Relaxed structures: La4In2O

In La4In2O, every In atom was replaced by Al, Sc or Tl. Each began in the structure of La4In2O, and the atoms and the lattice relaxed within its symmetry.

La4In2O (I4/mmm), relaxed in r2SCAN (our DFT code):
{"group": "I4/mmm", "cell": {"a": 4.928, "c": 17.459}, "sites": [["In", "4e", 0, 0, 0.3628], ["La", "4c", 0, 0.5, 0], ["La", "4e", 0, 0, 0.1755], ["O", "2a", 0, 0, 0]]}

La4In2O (I4/mmm), relaxed in LDA (VASP):
{"group": "I4/mmm", "cell": {"a": 4.864, "c": 16.462}, "sites": [["In", "4e", 0, 0, 0.3618], ["La", "4c", 0, 0.5, 0], ["La", "4e", 0, 0, 0.1683], ["O", "2a", 0, 0, 0]]}

La4In2O (I4/mmm), relaxed in mBEEF (VASP):
{"group": "I4/mmm", "cell": {"a": 4.892, "c": 17.453}, "sites": [["In", "4e", 0, 0, 0.3636], ["La", "4c", 0, 0.5, 0], ["La", "4e", 0, 0, 0.1776], ["O", "2a", 0, 0, 0]]}

La4In2O (I4/mmm), relaxed in r2SCAN+D3(BJ)-ATM (our DFT code):
{"group": "I4/mmm", "cell": {"a": 4.913, "c": 17.355}, "sites": [["In", "4e", 0, 0, 0.3628], ["La", "4c", 0, 0.5, 0], ["La", "4e", 0, 0, 0.1754], ["O", "2a", 0, 0, 0]]}

La4In2O (I4/mmm), relaxed in HSE06 (our DFT code):
{"group": "I4/mmm", "cell": {"a": 4.913, "c": 17.549}, "sites": [["In", "4e", 0, 0, 0.3631], ["La", "4c", 0, 0.5, 0], ["La", "4e", 0, 0, 0.1761], ["O", "2a", 0, 0, 0]]}

La4Al2O (I4/mmm), relaxed in r2SCAN (our DFT code):
{"group": "I4/mmm", "cell": {"a": 4.901, "c": 16.836}, "sites": [["Al", "4e", 0, 0, 0.3655], ["La", "4c", 0, 0.5, 0], ["La", "4e", 0, 0, 0.1758], ["O", "2a", 0, 0, 0]]}

La4Al2O (I4/mmm), relaxed in mBEEF (VASP):
{"group": "I4/mmm", "cell": {"a": 4.862, "c": 16.956}, "sites": [["Al", "4e", 0, 0, 0.3659], ["La", "4c", 0, 0.5, 0], ["La", "4e", 0, 0, 0.179], ["O", "2a", 0, 0, 0]]}

La4Al2O (I4/mmm), relaxed in r2SCAN+D3(BJ)-ATM (our DFT code):
{"group": "I4/mmm", "cell": {"a": 4.887, "c": 16.713}, "sites": [["Al", "4e", 0, 0, 0.3655], ["La", "4c", 0, 0.5, 0], ["La", "4e", 0, 0, 0.1757], ["O", "2a", 0, 0, 0]]}

La4Al2O (I4/mmm), relaxed in HSE06 (our DFT code):
{"group": "I4/mmm", "cell": {"a": 4.878, "c": 16.965}, "sites": [["Al", "4e", 0, 0, 0.3657], ["La", "4c", 0, 0.5, 0], ["La", "4e", 0, 0, 0.1771], ["O", "2a", 0, 0, 0]]}

La4Al2O (I4/mmm), relaxed in LDA (CP2K):
{"group": "I4/mmm", "cell": {"a": 4.84, "c": 16.187}, "sites": [["Al", "4e", 0, 0, 0.3653], ["La", "4c", 0, 0.5, 0], ["La", "4e", 0, 0, 0.172], ["O", "2a", 0, 0, 0]]}

La4Sc2O (I4/mmm), unstable to distortion according to a learned potential, relaxed in PBEsol (our DFT code):
{"group": "I4/mmm", "cell": {"a": 4.959, "c": 16.531}, "sites": [["La", "4c", 0, 0.5, 0], ["La", "4e", 0, 0, 0.1495], ["O", "2a", 0, 0, 0], ["Sc", "4e", 0, 0, 0.3622]]}

La4Sc2O (I4/mmm), unstable to distortion according to a learned potential, relaxed in mBEEF (VASP):
{"group": "I4/mmm", "cell": {"a": 5.041, "c": 16.909}, "sites": [["La", "4c", 0, 0.5, 0], ["La", "4e", 0, 0, 0.1456], ["O", "2a", 0, 0, 0], ["Sc", "4e", 0, 0, 0.3612]]}

La4Sc2O (I4/mmm), unstable to distortion according to a learned potential, relaxed in r2SCAN+D3(BJ)-ATM (our DFT code):
{"group": "I4/mmm", "cell": {"a": 5.006, "c": 16.944}, "sites": [["La", "4c", 0, 0.5, 0], ["La", "4e", 0, 0, 0.1485], ["O", "2a", 0, 0, 0], ["Sc", "4e", 0, 0, 0.3575]]}

La4Sc2O (I4/mmm), unstable to distortion according to a learned potential, relaxed in HSE06 (our DFT code):
{"group": "I4/mmm", "cell": {"a": 5.038, "c": 17.332}, "sites": [["La", "4c", 0, 0.5, 0], ["La", "4e", 0, 0, 0.1445], ["O", "2a", 0, 0, 0], ["Sc", "4e", 0, 0, 0.3547]]}

La4Sc2O (I4/mmm), unstable to distortion according to a learned potential, relaxed in LDA (CP2K):
{"group": "I4/mmm", "cell": {"a": 4.934, "c": 16.531}, "sites": [["La", "4c", 0, 0.5, 0], ["La", "4e", 0, 0, 0.1514], ["O", "2a", 0, 0, 0], ["Sc", "4e", 0, 0, 0.3601]]}

La4Tl2O (I4/mmm), relaxed in PBEsol (our DFT code):
{"group": "I4/mmm", "cell": {"a": 4.883, "c": 16.867}, "sites": [["La", "4c", 0, 0.5, 0], ["La", "4e", 0, 0, 0.1719], ["O", "2a", 0, 0, 0], ["Tl", "4e", 0, 0, 0.3611]]}

La4Tl2O (I4/mmm), relaxed in LDA (VASP):
{"group": "I4/mmm", "cell": {"a": 4.857, "c": 16.525}, "sites": [["La", "4c", 0, 0.5, 0], ["La", "4e", 0, 0, 0.1697], ["O", "2a", 0, 0, 0], ["Tl", "4e", 0, 0, 0.3607]]}

La4Tl2O (I4/mmm), relaxed in mBEEF (VASP):
{"group": "I4/mmm", "cell": {"a": 4.886, "c": 17.426}, "sites": [["La", "4c", 0, 0.5, 0], ["La", "4e", 0, 0, 0.1785], ["O", "2a", 0, 0, 0], ["Tl", "4e", 0, 0, 0.3626]]}

La4Tl2O (I4/mmm), relaxed in r2SCAN+D3(BJ)-ATM (our DFT code):
{"group": "I4/mmm", "cell": {"a": 4.902, "c": 17.327}, "sites": [["La", "4c", 0, 0.5, 0], ["La", "4e", 0, 0, 0.1765], ["O", "2a", 0, 0, 0], ["Tl", "4e", 0, 0, 0.362]]}

La4Tl2O (I4/mmm), relaxed in HSE06 (our DFT code):
{"group": "I4/mmm", "cell": {"a": 4.903, "c": 17.512}, "sites": [["La", "4c", 0, 0.5, 0], ["La", "4e", 0, 0, 0.1772], ["O", "2a", 0, 0, 0], ["Tl", "4e", 0, 0, 0.3622]]}

La4Al2O (I4/mmm), held on the lattice of La4In2O, relaxed in r2SCAN (our DFT code):
{"group": "I4/mmm", "cell": {"a": 4.928, "c": 17.461}, "sites": [["Al", "4e", 0, 0, 0.3651], ["La", "4c", 0, 0.5, 0], ["La", "4e", 0, 0, 0.1772], ["O", "2a", 0, 0, 0]]}

La4Al2O (I4/mmm), held on the lattice of La4In2O, relaxed in PBEsol (our DFT code):
{"group": "I4/mmm", "cell": {"a": 4.89, "c": 16.825}, "sites": [["Al", "4e", 0, 0, 0.3652], ["La", "4c", 0, 0.5, 0], ["La", "4e", 0, 0, 0.1729], ["O", "2a", 0, 0, 0]]}

La4Al2O (I4/mmm), held on the lattice of La4In2O, relaxed in mBEEF (VASP):
{"group": "I4/mmm", "cell": {"a": 4.892, "c": 17.447}, "sites": [["Al", "4e", 0, 0, 0.3656], ["La", "4c", 0, 0.5, 0], ["La", "4e", 0, 0, 0.1798], ["O", "2a", 0, 0, 0]]}

La4Al2O (I4/mmm), held on the lattice of La4In2O, relaxed in r2SCAN+D3(BJ)-ATM (our DFT code):
{"group": "I4/mmm", "cell": {"a": 4.912, "c": 17.357}, "sites": [["Al", "4e", 0, 0, 0.365], ["La", "4c", 0, 0.5, 0], ["La", "4e", 0, 0, 0.1771], ["O", "2a", 0, 0, 0]]}

La4Al2O (I4/mmm), held on the lattice of La4In2O, relaxed in HSE06 (our DFT code):
{"group": "I4/mmm", "cell": {"a": 4.913, "c": 17.548}, "sites": [["Al", "4e", 0, 0, 0.3653], ["La", "4c", 0, 0.5, 0], ["La", "4e", 0, 0, 0.178], ["O", "2a", 0, 0, 0]]}

La4Al2O (I4/mmm), held on the lattice of La4In2O, relaxed in LDA (CP2K):
{"group": "I4/mmm", "cell": {"a": 4.867, "c": 16.72}, "sites": [["Al", "4e", 0, 0, 0.3648], ["La", "4c", 0, 0.5, 0], ["La", "4e", 0, 0, 0.1729], ["O", "2a", 0, 0, 0]]}
